Relaxed structures: In3Ga3Al2N8

One point defect at a time was put into In3Ga3Al2N8: In-on-Ga antisite (site 2 of 3); Ga vacancy (site 3 of 3). The perfect cell has 48 atoms. Its lattice was held, and the atoms relaxed.

In3Ga3Al2N8 (P3m1), relaxed in PBE (VASP):
{"group": "P3m1", "cell": {"a": 3.323, "c": 21.815}, "sites": [["Al", "1c", "2/3", "1/3", 0.5124], ["Al", "1c", "2/3", "1/3", 0.7437], ["Ga", "1b", "1/3", "2/3", 0.1175], ["Ga", "1b", "1/3", "2/3", 0.6283], ["Ga", "1c", "2/3", "1/3", 0.9989], ["In", "1b", "1/3", "2/3", 0.3859], ["In", "1b", "1/3", "2/3", 0.8698], ["In", "1c", "2/3", "1/3", 0.2463], ["N", "1b", "1/3", "2/3", 0.2067], ["N", "1b", "1/3", "2/3", 0.4873], ["N", "1b", "1/3", "2/3", 0.7186], ["N", "1b", "1/3", "2/3", 0.9706], ["N", "1c", "2/3", "1/3", 0.0892], ["N", "1c", "2/3", "1/3", 0.3456], ["N", "1c", "2/3", "1/3", 0.5993], ["N", "1c", "2/3", "1/3", 0.8298]]}

A neutral In-on-Ga antisite (site 2 of 3) in In3Ga3Al2N8 (P3m1), 48-atom cell, relaxed in PBE (VASP):
{"group": "P31m", "cell": {"a": 5.756, "c": 21.815}, "sites": [["Al", "3c", 0, 0.335, 0.254], ["Al", "3c", 0, 0.3403, 0.4898], ["Ga", "1a", 0, 0, 0.8825], ["Ga", "2b", "1/3", "2/3", 0.3716], ["Ga", "2b", "1/3", "2/3", 0.8824], ["Ga", "3c", 0, 0.3328, 0.0003], ["In", "1a", 0, 0, 0.1297], ["In", "1a", 0, 0, 0.374], ["In", "1a", 0, 0, 0.6139], ["In", "2b", "1/3", "2/3", 0.128], ["In", "2b", "1/3", "2/3", 0.6163], ["In", "3c", 0, 0.3326, 0.7543], ["N", "1a", 0, 0, 0.0288], ["N", "1a", 0, 0, 0.2753], ["N", "1a", 0, 0, 0.5119], ["N", "1a", 0, 0, 0.7937], ["N", "2b", "1/3", "2/3", 0.028], ["N", "2b", "1/3", "2/3", 0.2806], ["N", "2b", "1/3", "2/3", 0.5158], ["N", "2b", "1/3", "2/3", 0.7934], ["N", "3c", 0, 0.331, 0.6555], ["N", "3c", 0, 0.3332, 0.9103], ["N", "3c", 0, 0.3358, 0.1682], ["N", "3c", 0, 0.3601, 0.4035]]}

A neutral Ga vacancy (site 3 of 3) in In3Ga3Al2N8 (P3m1), 48-atom cell, spin-polarized, relaxed in PBE (VASP):
{"group": "P31m", "cell": {"a": 5.756, "c": 21.815}, "sites": [["Al", "1a", 0, 0, 0.2566], ["Al", "1a", 0, 0, 0.4878], ["Al", "2b", "1/3", "2/3", 0.2576], ["Al", "2b", "1/3", "2/3", 0.4877], ["Ga", "2b", "1/3", "2/3", 0.9988], ["Ga", "3c", 0, 0.6639, 0.882], ["Ga", "3c", 0, 0.6674, 0.3722], ["In", "1a", 0, 0, 0.7538], ["In", "2b", "1/3", "2/3", 0.7524], ["In", "3c", 0, 0.664, 0.1304], ["In", "3c", 0, 0.6674, 0.6137], ["N", "1a", 0, 0, 0.1695], ["N", "1a", 0, 0, 0.4013], ["N", "1a", 0, 0, 0.6545], ["N", "1a", 0, 0, 0.9001], ["N", "2b", "1/3", "2/3", 0.1723], ["N", "2b", "1/3", "2/3", 0.401], ["N", "2b", "1/3", "2/3", 0.6537], ["N", "2b", "1/3", "2/3", 0.9092], ["N", "3c", 0, 0.5988, 0.0343], ["N", "3c", 0, 0.6647, 0.7922], ["N", "3c", 0, 0.6667, 0.5127], ["N", "3c", 0, 0.6678, 0.2823]]}
